Relaxed structures: C9H6CrO3

Hydrostatic pressure was applied to C9H6CrO3. The atoms and the lattice relaxed at each pressure.

C9H6CrO3 (P21/m), relaxed in HSE06+D3 (VASP):
{"group": "P2_1/m", "cell": {"a": 6.012, "b": 10.964, "c": 6.547, "beta": 100.65}, "sites": [["C", "2e", 0.447, 0.75, 0.7505], ["C", "4f", 0.1824, 0.1369, 0.1395], ["C", "4f", 0.1874, 0.1863, 0.6978], ["C", "4f", 0.3899, 0.1217, 0.7697], ["C", "4f", 0.4095, 0.6855, 0.1598], ["Cr", "2e", 0.3347, 0.25, 0.018], ["H", "4f", 0.032, 0.1371, 0.6448], ["H", "4f", 0.2549, 0.6366, 0.1015], ["H", "4f", 0.3881, 0.0231, 0.7738], ["O", "2e", 0.3027, 0.75, 0.606], ["O", "4f", 0.0845, 0.066, 0.2212]]}

C9H6CrO3 (P21/m), relaxed in rVV10 (our DFT code):
{"group": "P2_1/m", "cell": {"a": 5.939, "b": 10.814, "c": 6.464, "beta": 100.13}, "sites": [["C", "2e", 0.4392, 0.75, 0.743], ["C", "4f", 0.1773, 0.1337, 0.1457], ["C", "4f", 0.1903, 0.1849, 0.6897], ["C", "4f", 0.3961, 0.1189, 0.7634], ["C", "4f", 0.4, 0.6841, 0.1642], ["Cr", "2e", 0.3358, 0.25, 0.0221], ["H", "4f", 0.0327, 0.1347, 0.6358], ["H", "4f", 0.2432, 0.6342, 0.1046], ["H", "4f", 0.3943, 0.0182, 0.7677], ["O", "2e", 0.2898, 0.75, 0.5983], ["O", "4f", 0.0748, 0.0615, 0.2282]]}

C9H6CrO3 (P21/m), relaxed in r2SCAN+D3(BJ) (our DFT code):
{"group": "P2_1/m", "cell": {"a": 5.92, "b": 10.824, "c": 6.468, "beta": 100.18}, "sites": [["C", "2e", 0.4435, 0.75, 0.7481], ["C", "4f", 0.1782, 0.1351, 0.1411], ["C", "4f", 0.189, 0.1854, 0.6924], ["C", "4f", 0.3942, 0.1198, 0.7658], ["C", "4f", 0.4025, 0.6846, 0.1621], ["Cr", "2e", 0.3347, 0.25, 0.0188], ["H", "4f", 0.0316, 0.1356, 0.6394], ["H", "4f", 0.2464, 0.6351, 0.1019], ["H", "4f", 0.3923, 0.0199, 0.7707], ["O", "2e", 0.2967, 0.75, 0.6035], ["O", "4f", 0.0773, 0.0636, 0.2235]]}

C9H6CrO3 (P21/m), relaxed in r2SCAN+rVV10 (VASP):
{"group": "P2_1/m", "cell": {"a": 5.852, "b": 10.731, "c": 6.387, "beta": 99.63}, "sites": [["C", "2e", 0.4416, 0.75, 0.7465], ["C", "4f", 0.1732, 0.1338, 0.1429], ["C", "4f", 0.1898, 0.1847, 0.6874], ["C", "4f", 0.3968, 0.1184, 0.7622], ["C", "4f", 0.3982, 0.6839, 0.1645], ["Cr", "2e", 0.3335, 0.25, 0.0182], ["H", "4f", 0.0309, 0.1345, 0.6336], ["H", "4f", 0.2407, 0.6339, 0.1027], ["H", "4f", 0.3944, 0.0173, 0.7677], ["O", "2e", 0.291, 0.75, 0.6015], ["O", "4f", 0.069, 0.0615, 0.227]]}

C9H6CrO3 (P21/m), relaxed in LDA (CP2K):
{"group": "P2_1/m", "cell": {"a": 5.787, "b": 10.506, "c": 6.335, "beta": 100.64}, "sites": [["C", "2e", 0.4444, 0.75, 0.745], ["C", "4f", 0.1777, 0.1353, 0.141], ["C", "4f", 0.1858, 0.1835, 0.6905], ["C", "4f", 0.3951, 0.1161, 0.7674], ["C", "4f", 0.3969, 0.6828, 0.1581], ["Cr", "2e", 0.3358, 0.25, 0.0169], ["H", "4f", 0.0226, 0.1319, 0.6346], ["H", "4f", 0.2352, 0.6312, 0.0953], ["H", "4f", 0.393, 0.0121, 0.7735], ["O", "2e", 0.2964, 0.75, 0.5921], ["O", "4f", 0.0725, 0.0625, 0.2271]]}

C9H6CrO3 (P21/m), at 1 GPa, relaxed in HSE06+D3 (VASP):
{"group": "P2_1/m", "cell": {"a": 5.868, "b": 10.684, "c": 6.379, "beta": 99.5}, "sites": [["C", "2e", 0.4429, 0.75, 0.7552], ["C", "4f", 0.1779, 0.135, 0.1386], ["C", "4f", 0.1897, 0.1847, 0.6855], ["C", "4f", 0.3953, 0.1184, 0.7584], ["C", "4f", 0.401, 0.6839, 0.1701], ["Cr", "2e", 0.335, 0.25, 0.0119], ["H", "4f", 0.0316, 0.1343, 0.632], ["H", "4f", 0.2442, 0.6339, 0.1101], ["H", "4f", 0.3932, 0.0172, 0.7632], ["O", "2e", 0.2942, 0.75, 0.611], ["O", "4f", 0.0759, 0.0634, 0.2243]]}

C9H6CrO3 (P21/m), at 1 GPa, relaxed in rVV10 (our DFT code):
{"group": "P2_1/m", "cell": {"a": 5.804, "b": 10.603, "c": 6.329, "beta": 98.95}, "sites": [["C", "2e", 0.4365, 0.75, 0.7489], ["C", "4f", 0.1713, 0.1326, 0.1427], ["C", "4f", 0.1947, 0.1837, 0.6778], ["C", "4f", 0.3904, 0.6828, 0.173], ["C", "4f", 0.4031, 0.1162, 0.7529], ["Cr", "2e", 0.3357, 0.25, 0.0152], ["H", "4f", 0.0347, 0.1327, 0.6228], ["H", "4f", 0.2315, 0.6322, 0.1117], ["H", "4f", 0.401, 0.0136, 0.7578], ["O", "2e", 0.283, 0.75, 0.6052], ["O", "4f", 0.0636, 0.0603, 0.2286]]}

C9H6CrO3 (P21/m), at 1 GPa, relaxed in r2SCAN+D3(BJ) (our DFT code):
{"group": "P2_1/m", "cell": {"a": 5.778, "b": 10.591, "c": 6.309, "beta": 99.06}, "sites": [["C", "2e", 0.4404, 0.75, 0.7537], ["C", "4f", 0.1721, 0.1337, 0.1389], ["C", "4f", 0.1915, 0.184, 0.6792], ["C", "4f", 0.3939, 0.6831, 0.1723], ["C", "4f", 0.3998, 0.1169, 0.7539], ["Cr", "2e", 0.3341, 0.25, 0.0117], ["H", "4f", 0.0315, 0.1334, 0.6253], ["H", "4f", 0.2354, 0.6328, 0.1105], ["H", "4f", 0.3975, 0.0148, 0.7595], ["O", "2e", 0.2887, 0.75, 0.6098], ["O", "4f", 0.0666, 0.062, 0.2254]]}

C9H6CrO3 (P21/m), at 1 GPa, relaxed in r2SCAN+rVV10 (VASP):
{"group": "P2_1/m", "cell": {"a": 5.735, "b": 10.541, "c": 6.256, "beta": 98.62}, "sites": [["C", "2e", 0.4383, 0.75, 0.7515], ["C", "4f", 0.1685, 0.1326, 0.1408], ["C", "4f", 0.1936, 0.1836, 0.6764], ["C", "4f", 0.3897, 0.6827, 0.1728], ["C", "4f", 0.403, 0.1159, 0.7522], ["Cr", "2e", 0.3338, 0.25, 0.0124], ["H", "4f", 0.0324, 0.1327, 0.6218], ["H", "4f", 0.2304, 0.6321, 0.1095], ["H", "4f", 0.4002, 0.0131, 0.7583], ["O", "2e", 0.2832, 0.75, 0.6076], ["O", "4f", 0.06, 0.06, 0.2279]]}

C9H6CrO3 (P21/m), at 1 GPa, relaxed in LDA (CP2K):
{"group": "P2_1/m", "cell": {"a": 5.659, "b": 10.346, "c": 6.201, "beta": 99.26}, "sites": [["C", "2e", 0.4415, 0.75, 0.7522], ["C", "4f", 0.1716, 0.1344, 0.1386], ["C", "4f", 0.1899, 0.1826, 0.6782], ["C", "4f", 0.388, 0.6818, 0.1684], ["C", "4f", 0.4015, 0.1139, 0.7561], ["Cr", "2e", 0.3352, 0.25, 0.0097], ["H", "4f", 0.0245, 0.1303, 0.6216], ["H", "4f", 0.2244, 0.6297, 0.1042], ["H", "4f", 0.399, 0.0084, 0.7631], ["O", "2e", 0.2886, 0.75, 0.6013], ["O", "4f", 0.062, 0.0617, 0.2287]]}

C9H6CrO3 (P21/m), at 2 GPa, relaxed in HSE06+D3 (VASP):
{"group": "P2_1/m", "cell": {"a": 5.793, "b": 10.496, "c": 6.267, "beta": 99.42}, "sites": [["C", "2e", 0.4418, 0.75, 0.7537], ["C", "4f", 0.1736, 0.1339, 0.1399], ["C", "4f", 0.1875, 0.1836, 0.6794], ["C", "4f", 0.3954, 0.116, 0.7538], ["C", "4f", 0.3988, 0.6827, 0.1726], ["Cr", "2e", 0.3332, 0.25, 0.0107], ["H", "4f", 0.0275, 0.1325, 0.6254], ["H", "4f", 0.2401, 0.632, 0.1111], ["H", "4f", 0.3931, 0.0131, 0.759], ["O", "2e", 0.2897, 0.75, 0.6084], ["O", "4f", 0.0692, 0.0619, 0.2282]]}

C9H6CrO3 (P21/m), at 2 GPa, relaxed in r2SCAN+D3(BJ) (our DFT code):
{"group": "P2_1/m", "cell": {"a": 5.683, "b": 10.432, "c": 6.215, "beta": 98.27}, "sites": [["C", "2e", 0.4391, 0.75, 0.7582], ["C", "4f", 0.1675, 0.1328, 0.1363], ["C", "4f", 0.1938, 0.183, 0.6703], ["C", "4f", 0.3876, 0.6821, 0.1791], ["C", "4f", 0.4042, 0.1148, 0.7459], ["Cr", "2e", 0.3336, 0.25, 0.0063], ["H", "4f", 0.0319, 0.1319, 0.6158], ["H", "4f", 0.2277, 0.6313, 0.1159], ["H", "4f", 0.4015, 0.0112, 0.7521], ["O", "2e", 0.2846, 0.75, 0.6147], ["O", "4f", 0.0584, 0.0609, 0.2252]]}

C9H6CrO3 (P21/m), at 2 GPa, relaxed in r2SCAN+rVV10 (VASP):
{"group": "P2_1/m", "cell": {"a": 5.649, "b": 10.406, "c": 6.174, "beta": 97.78}, "sites": [["C", "2e", 0.4358, 0.75, 0.7556], ["C", "4f", 0.1655, 0.1318, 0.1383], ["C", "4f", 0.1983, 0.1828, 0.6686], ["C", "4f", 0.3819, 0.6819, 0.1787], ["C", "4f", 0.4093, 0.1141, 0.7452], ["Cr", "2e", 0.335, 0.25, 0.0075], ["H", "4f", 0.0355, 0.1314, 0.6136], ["H", "4f", 0.2214, 0.6309, 0.1143], ["H", "4f", 0.4063, 0.01, 0.7518], ["O", "2e", 0.2785, 0.75, 0.6123], ["O", "4f", 0.0533, 0.0591, 0.2274]]}

C9H6CrO3 (P21/m), at 2 GPa, relaxed in LDA (CP2K):
{"group": "P2_1/m", "cell": {"a": 5.585, "b": 10.223, "c": 6.112, "beta": 98.56}, "sites": [["C", "2e", 0.4402, 0.75, 0.7529], ["C", "4f", 0.1679, 0.1337, 0.139], ["C", "4f", 0.1929, 0.1818, 0.6728], ["C", "4f", 0.3822, 0.681, 0.1714], ["C", "4f", 0.406, 0.1123, 0.7517], ["Cr", "2e", 0.3352, 0.25, 0.0078], ["H", "4f", 0.0261, 0.1292, 0.6157], ["H", "4f", 0.2175, 0.6284, 0.1059], ["H", "4f", 0.403, 0.0055, 0.7592], ["O", "2e", 0.285, 0.75, 0.6023], ["O", "4f", 0.055, 0.0609, 0.2309]]}

C9H6CrO3 (P21/m), at 3 GPa, relaxed in HSE06+D3 (VASP):
{"group": "P2_1/m", "cell": {"a": 5.682, "b": 10.365, "c": 6.205, "beta": 98.06}, "sites": [["C", "2e", 0.4405, 0.75, 0.763], ["C", "4f", 0.169, 0.1334, 0.1335], ["C", "4f", 0.1938, 0.1828, 0.6694], ["C", "4f", 0.3886, 0.6819, 0.1825], ["C", "4f", 0.4037, 0.1142, 0.7436], ["Cr", "2e", 0.3345, 0.25, 0.0018], ["H", "4f", 0.032, 0.1311, 0.6157], ["H", "4f", 0.2287, 0.6307, 0.1207], ["H", "4f", 0.4013, 0.0101, 0.7491], ["O", "2e", 0.2874, 0.75, 0.6185], ["O", "4f", 0.0597, 0.0617, 0.224]]}

C9H6CrO3 (P21/m), at 3 GPa, relaxed in rVV10 (our DFT code):
{"group": "P2_1/m", "cell": {"a": 5.655, "b": 10.337, "c": 6.174, "beta": 97.87}, "sites": [["C", "2e", 0.4329, 0.75, 0.7531], ["C", "4f", 0.1651, 0.1312, 0.14], ["C", "4f", 0.2, 0.182, 0.6656], ["C", "4f", 0.379, 0.6811, 0.1808], ["C", "4f", 0.4116, 0.1127, 0.7425], ["Cr", "2e", 0.3366, 0.25, 0.0087], ["H", "4f", 0.0369, 0.1302, 0.6101], ["H", "4f", 0.2177, 0.6297, 0.1169], ["H", "4f", 0.409, 0.0075, 0.7483], ["O", "2e", 0.2751, 0.75, 0.6095], ["O", "4f", 0.051, 0.059, 0.2295]]}

C9H6CrO3 (P21/m), at 3 GPa, relaxed in r2SCAN+D3(BJ) (our DFT code):
{"group": "P2_1/m", "cell": {"a": 5.613, "b": 10.316, "c": 6.142, "beta": 97.74}, "sites": [["C", "2e", 0.437, 0.75, 0.759], ["C", "4f", 0.1649, 0.1321, 0.136], ["C", "4f", 0.1969, 0.1823, 0.6656], ["C", "4f", 0.3817, 0.6814, 0.1815], ["C", "4f", 0.4088, 0.1132, 0.7421], ["Cr", "2e", 0.3343, 0.25, 0.0044], ["H", "4f", 0.0336, 0.1308, 0.6106], ["H", "4f", 0.2206, 0.6302, 0.1169], ["H", "4f", 0.4059, 0.0085, 0.7485], ["O", "2e", 0.2805, 0.75, 0.6156], ["O", "4f", 0.0528, 0.06, 0.2262]]}

C9H6CrO3 (P21/m), at 3 GPa, relaxed in r2SCAN+rVV10 (VASP):
{"group": "P2_1/m", "cell": {"a": 5.59, "b": 10.301, "c": 6.108, "beta": 97.43}, "sites": [["C", "2e", 0.4339, 0.75, 0.7565], ["C", "4f", 0.1635, 0.1312, 0.1379], ["C", "4f", 0.1999, 0.1821, 0.6641], ["C", "4f", 0.3775, 0.6812, 0.1814], ["C", "4f", 0.4124, 0.1127, 0.7414], ["Cr", "2e", 0.3354, 0.25, 0.0055], ["H", "4f", 0.0358, 0.1305, 0.609], ["H", "4f", 0.2159, 0.6299, 0.1159], ["H", "4f", 0.4091, 0.0076, 0.7485], ["O", "2e", 0.2747, 0.75, 0.6131], ["O", "4f", 0.049, 0.0584, 0.2284]]}

C9H6CrO3 (P21/m), at 3 GPa, relaxed in LDA (CP2K):
{"group": "P2_1/m", "cell": {"a": 5.505, "b": 10.129, "c": 6.044, "beta": 97.44}, "sites": [["C", "2e", 0.438, 0.75, 0.7618], ["C", "4f", 0.1648, 0.1331, 0.1335], ["C", "4f", 0.1983, 0.1812, 0.6627], ["C", "4f", 0.3746, 0.6804, 0.1811], ["C", "4f", 0.4125, 0.1109, 0.7416], ["Cr", "2e", 0.3361, 0.25, 0.9997], ["H", "4f", 0.0301, 0.1283, 0.6055], ["H", "4f", 0.2089, 0.6276, 0.1151], ["H", "4f", 0.4094, 0.0032, 0.7494], ["O", "2e", 0.2802, 0.75, 0.6131], ["O", "4f", 0.0487, 0.0599, 0.2273]]}
